Orthorhombic Co4Cu3Ni from first principles

Co4Cu3Ni was built from Co4Pt3Ni (Immm) by replacing Pt by Cu.

How was it computed?
We optimised the atoms and lattice with plane-wave r2SCAN in VASP, keeping the symmetry. For comparison we relaxed it with PBEsol (VASP) and the machine-learned potential SevenNet-l3i5.

Computing times, on virtual CPUs of a shared Intel Xeon server
Method | k-points | One run
r2SCAN (VASP) | 10×10×10 | not given
PBEsol (VASP) | 10×10×10 | not given
SevenNet-l3i5 | n/a | under 1 s on 1 CPU
PBEsol+DMFT (w2dynamics) | 10×10×10 | 11 min on 16 CPUs
One run is the wall time to compute the 8-atom cell from scratch, at fixed geometry with those k-points, plus any analysis of its bands, orbitals and charges, which differs between methods. DMFT's k-points and times are for primitive cells, which can have fewer atoms, and one run covers its bands and all the iterations of its loop.

r2SCAN tends to overstate a metal's moments. The density of states is a broadened average over interpolated bands, and can be 20% or more from the value at the Fermi level itself. The spins were started parallel, and another order may lie lower.

Where are the atoms?
The crystal is orthorhombic (Immm). Its primitive cell in extended XYZ format, in Å:
8
Lattice="-3.6364 0 0 0 3.576 0 1.8182 -1.788 -6.8199" pbc="T T T"
Co -1.818 1.788 -3.403
Co 0 0 -3.417
Co 0 1.788 -1.776
Co -1.818 0 -5.044
Ni 0 0 0
Cu -1.818 1.788 0
Cu 0 1.788 -5.138
Cu -1.818 0 -1.682

What is known of its stability?
At 0 K, SevenNet-l3i5 finds no imaginary vibration in a supercell of 32 atoms. In r2SCAN it is unstable against its elements.

What does the calculation predict?
Property | r2SCAN | PBEsol | SevenNet-l3i5
Formation energy (eV/atom) | 0.086 | 0.111 | 0.054
Spin moment per atom (μB) | 0.99 | 0.86 | n/a
Volume per atom (Å³) | 11.09 | 10.75 | 11.25
Bulk modulus (GPa) | n/a | n/a | 223
Density of states at E_F (states/eV per atom) | 0.69 | 1.05 | n/a

It has no band gap in r2SCAN. The force field EAM disagrees on the bulk modulus, giving 157 GPa. Dynamical mean-field theory (PBEsol+DMFT in w2dynamics; U = 7.3 eV and J = 0.88 eV on Co d; U = 8.5 eV and J = 0.93 eV on Ni d) describes the paramagnet at 600 K. Such results depend on U and J. The paramagnet is a metal whose quasiparticles are damped, so its mass enhancement is rough. It has a mass enhancement of 3.7 and unscreened d moments of up to 1.3 μB.